Relaxed structures: MnNi2Ge

Films of MnNi2Ge with (110) faces were cut to different thicknesses. Each has the bulk's composition, and bare surfaces. Indices refer to the conventional cell of the ordered crystal (Fm-3m). The in-plane lattice was held at the bulk's, and all atoms relaxed.

The (110) surface of MnNi2Ge (Fm-3m), 4.0 Å film, spin-polarized, relaxed in PBEsol (Quantum ESPRESSO):
8
Lattice="4.0412 0 0 0 5.7151 0 0 0 15.0213" pbc="T T F"
Mn 2.021 0 6.276
Ge 2.021 2.858 6.464
Ni 0 1.549 6.674
Ni 0 4.166 6.674
Ni 2.021 1.309 8.347
Ni 2.021 4.407 8.347
Ge 0 0 8.557
Mn 0 2.858 8.745

The (110) surface of MnNi2Ge (Fm-3m), 6.1 Å film, spin-polarized, relaxed in PBEsol (Quantum ESPRESSO):
12
Lattice="4.0412 0 0 0 5.7151 0 0 0 17.0425" pbc="T T F"
Mn 2.021 0 6.379
Ge 2.021 2.858 6.484
Ni 0 1.47 6.606
Ni 0 4.245 6.606
Ge 0 0 8.521
Ni 2.021 1.391 8.521
Mn 0 2.858 8.521
Ni 2.021 4.324 8.521
Ni 0 1.47 10.436
Ni 0 4.245 10.436
Ge 2.021 2.858 10.559
Mn 2.021 0 10.664

The (110) surface of MnNi2Ge (Fm-3m), 8.1 Å film, spin-polarized, relaxed in PBEsol (Quantum ESPRESSO):
16
Lattice="4.0412 0 0 0 5.7151 0 0 0 19.0638" pbc="T T F"
Mn 2.021 0 6.349
Ge 2.021 2.858 6.41
Ni 0 1.506 6.641
Ni 0 4.21 6.641
Ge 0 0 8.525
Ni 2.021 1.429 8.455
Ni 2.021 4.286 8.455
Mn 0 2.858 8.613
Mn 2.021 0 10.451
Ge 2.021 2.858 10.539
Ni 0 1.429 10.609
Ni 0 4.286 10.609
Ni 2.021 1.352 12.423
Ni 2.021 4.363 12.423
Ge 0 0 12.654
Mn 0 2.858 12.715
